Computed properties of ZnY6SiN8 (Pm)

This crystal was modelled from ZnIn6SiN8 (Pm; itself made from In3GaN4 by substitution) by replacing In by Y.

Method
We optimised the atoms and lattice with plane-wave PBEsol in VASP, keeping the symmetry. We then ran the hybrid HSE06 (VASP) on the result. For comparison we relaxed it with the machine-learned potential MACE-MPA-0+D3(BJ).

Computing times, on virtual CPUs of a shared server
Method | k-points | One run
PBEsol (VASP) | 4×7×2 | 5.9 min on 1 CPU
r2SCAN (VASP) | 4×7×2 | 3.9 min on 6 CPUs
HSE06 (VASP) | 2×4×1 | 14 min on 2 CPUs
MACE-MPA-0+D3(BJ) | n/a | under 1 s on 1 CPU
One run is the wall time to compute the 16-atom cell from scratch, at fixed geometry with those k-points, plus any analysis of its bands, orbitals and charges, which differs between methods.

The cell's proportions changed by 36% as it relaxed. A machine-learned potential finds that this structure, once disturbed, distorts and gains at least 49 meV per atom.

Structure
The crystal is monoclinic (Pm). Its primitive cell in fractional coordinates:
a, b, c = 7.13, 3.678, 9.451 Å; α, β, γ = 90°, 90.69°, 90°
N 0.0067 0 0.0537
N 0.9927 0 0.5477
N 0.279 0 0.277
N 0.3313 0 0.785
N 0.507 0.5 0.0637
N 0.4992 0.5 0.5132
N 0.9557 0.5 0.2765
N 0.8223 0.5 0.8039
Si 0.0412 0 0.2401
Zn 0.4209 0.5 0.2789
Y 0.9995 0 0.7838
Y 0.3391 0 0.0334
Y 0.3082 0 0.5145
Y 0.5127 0.5 0.7641
Y 0.8191 0.5 0.0503
Y 0.8321 0.5 0.4957

Zn has 4 N at 2.10 to 2.28 Å; Si has 4 N at 1.73 to 1.97 Å.

Properties
Band gap (eV): PBEsol gives 1.25, HSE06 gives 2.27
Formation energy (eV/atom): PBEsol gives −1.386, MACE-MPA-0+D3(BJ) gives −1.367
Volume per atom (Å³): PBEsol gives 15.49, MACE-MPA-0+D3(BJ) gives 15.73
Harmonic-mean electron mass (m_e): PBEsol gives 0.379

In PBEsol the gap is direct; the valence edge is mainly N p.

Stability
At 0 K, MACE-MPA-0+D3(BJ) finds it unstable, with imaginary vibration at the zone centre (down to 166i cm⁻¹).